Relaxed structures: PbHfO3

Films of PbHfO3 with (11-20) faces were cut to different thicknesses. Each has the bulk's composition, and bare surfaces. Indices refer to the conventional cell of the ordered crystal (R-3). The in-plane lattice was held at the bulk's, and all atoms relaxed.

PbHfO3 (R-3), relaxed in PBEsol:
{"group": "R-3", "cell": {"a": 5.511, "c": 18.783}, "sites": [["Hf", "6c", 0, 0, 0.3351], ["O", "18f", 0.0028, 0.3658, 0.9405], ["Pb", "6c", 0, 0, 0.1177]]}

The (11-20) surface of PbHfO3 (R-3), 5.6 Å film, relaxed in PBEsol:
20
Lattice="8.9205 -0.3523 0 -1.8573 6.7733 0 0 0 17.9921" pbc="T T F"
O 4.83 3.938 6.674
Pb 2.658 4.742 7.098
O -0.934 5.653 7.069
O 3.421 0.45 7.207
Hf 6.115 5.134 7.681
Pb 5.057 1.81 7.823
Hf 1.555 0.608 7.854
O 8.315 0.325 8.168
O 1.751 2.723 8.184
O 4.147 5.563 8.703
O 6.448 4.068 9.289
O 1.781 0.488 9.808
O 4.137 2.533 9.824
Hf 1.977 2.603 10.138
Pb 7.396 1.048 10.169
Hf 4.48 4.498 10.311
O 0.11 2.76 10.785
O 2.608 4.331 10.923
Pb -0.984 5.242 10.894
O 5.765 5.693 11.318

The (11-20) surface of PbHfO3 (R-3), 8.5 Å film, relaxed in PBEsol:
30
Lattice="8.9205 -0.3523 0 -1.8573 6.7733 0 0 0 20.8131" pbc="T T F"
O 2.584 2.059 6.696
O 4.865 4.007 6.729
O -1.286 6.206 6.854
Pb 4.732 1.86 7.252
Pb 2.54 4.351 7.38
Hf 1.095 1.137 7.729
Hf 5.926 5.384 7.77
O 8.015 0.634 8.323
O 1.244 2.963 8.876
O 4.103 5.475 8.867
O 2.011 0.366 9.279
O 4.163 2.534 9.427
O 6.583 4.447 9.366
Pb 7.263 1.312 10.405
Hf 2.374 2.132 10.399
Hf 4.69 4.289 10.414
Pb -0.2 5.109 10.408
O 0.48 1.974 11.447
O 2.901 3.887 11.386
O 5.052 6.055 11.534
O 2.96 0.946 11.946
O 5.819 3.458 11.937
O -0.952 5.787 12.49
Hf 1.138 1.037 13.043
Hf 5.968 5.284 13.084
Pb 4.523 2.07 13.433
Pb 2.332 4.561 13.562
O 8.349 0.215 13.959
O 2.198 2.414 14.084
O 4.479 4.362 14.117

The (11-20) surface of PbHfO3 (R-3), 8.5 Å film, relaxed in r2SCAN:
30
Lattice="9.174 -0.6532 0 -2.1273 7.0592 0 0 0 20.8131" pbc="T T F"
O 2.593 2.048 6.711
O 4.83 3.994 6.73
O -1.625 6.548 6.8
Pb 4.73 1.854 7.251
Pb 2.507 4.36 7.377
Hf 1.089 1.142 7.732
Hf 5.878 5.389 7.76
O 8.271 0.331 8.398
O 1.239 2.959 8.865
O 4.062 5.448 8.87
O 1.98 0.353 9.29
O 6.572 4.453 9.342
O 4.135 2.532 9.411
Pb 7.532 1.024 10.425
Hf 2.352 2.148 10.402
Hf 4.695 4.258 10.411
Pb -0.485 5.382 10.388
O 2.912 3.874 11.402
O 0.475 1.953 11.471
O 5.067 6.053 11.523
O 2.984 0.958 11.943
O 5.807 3.447 11.948
O -1.224 6.075 12.415
Hf 1.169 1.017 13.053
Hf 5.958 5.264 13.081
Pb 4.54 2.046 13.436
Pb 2.317 4.552 13.562
O 8.672 -0.142 14.013
O 2.217 2.412 14.083
O 4.454 4.358 14.102

The (11-20) surface of PbHfO3 (R-3), 11.3 Å film, relaxed in PBEsol:
40
Lattice="8.9205 -0.3523 0 -1.8573 6.7733 0 0 0 23.6341" pbc="T T F"
O 2.642 1.978 6.759
O 4.899 3.956 6.771
O -1.171 6.066 7.049
Pb 4.778 1.829 7.45
Pb 2.573 4.28 7.359
Hf 1.159 1.079 7.8
Hf 5.933 5.343 7.811
O 8.058 0.599 8.312
O 4.082 5.555 8.829
O 1.177 2.944 8.865
O 2.062 0.42 9.411
O 4.067 2.658 9.485
O 6.478 4.425 9.455
Pb -0.265 5.089 10.262
Pb 7.388 1.299 10.402
Hf 2.276 2.268 10.475
Hf 4.544 4.46 10.468
O 2.666 4.142 11.263
O 0.492 1.941 11.499
O 5.098 6.125 11.545
O 3.04 1.269 12.136
O 5.497 3.506 12.089
O -0.991 5.842 12.372
Hf 1.255 0.943 13.159
Pb 5.064 1.559 13.232
Hf 6.051 5.172 13.166
Pb 1.94 4.895 13.372
O 8.385 0.2 14.149
O 1.469 2.79 14.223
O 4.117 5.206 14.18
O 2.354 0.266 14.769
O 6.513 4.076 14.805
O 4.394 2.259 15.322
Hf 2.373 2.131 15.834
Hf 4.662 4.289 15.823
Pb 7.674 1.029 16.184
Pb -0.899 5.704 16.275
O 2.846 3.917 16.585
O 0.89 1.233 16.875
O 5.696 5.675 16.863

The (11-20) surface of PbHfO3 (R-3), 11.3 Å film, relaxed in r2SCAN:
40
Lattice="9.174 -0.6532 0 -2.1273 7.0592 0 0 0 23.6341" pbc="T T F"
O 2.647 1.978 6.778
O 4.859 3.945 6.779
O -1.532 6.429 6.952
Pb 2.53 4.304 7.33
Pb 4.765 1.829 7.455
Hf 1.133 1.096 7.793
Hf 5.88 5.36 7.8
O 8.3 0.304 8.399
O 1.19 2.959 8.847
O 4.022 5.502 8.827
O 2.003 0.401 9.412
O 6.478 4.448 9.434
O 4.057 2.63 9.501
Pb -0.562 5.376 10.291
Pb 7.628 1.024 10.452
Hf 2.242 2.277 10.469
Hf 4.547 4.425 10.466
O 2.681 4.12 11.306
O 0.482 1.936 11.512
O 5.087 6.112 11.523
O 3.042 1.267 12.123
O 5.483 3.497 12.111
O -1.285 6.142 12.328
Hf 1.282 0.926 13.165
Pb 5.069 1.525 13.182
Hf 6.023 5.184 13.168
Pb 1.959 4.886 13.343
O 8.64 -0.08 14.133
O 1.521 2.802 14.222
O 4.092 5.161 14.201
O 2.333 0.244 14.787
O 6.548 4.107 14.807
O 4.398 2.246 15.235
Hf 2.391 2.107 15.841
Hf 4.69 4.249 15.835
Pb 7.932 0.721 16.179
Pb -1.134 5.958 16.304
O 2.928 3.833 16.682
O 0.877 1.225 16.856
O 5.711 5.664 16.855
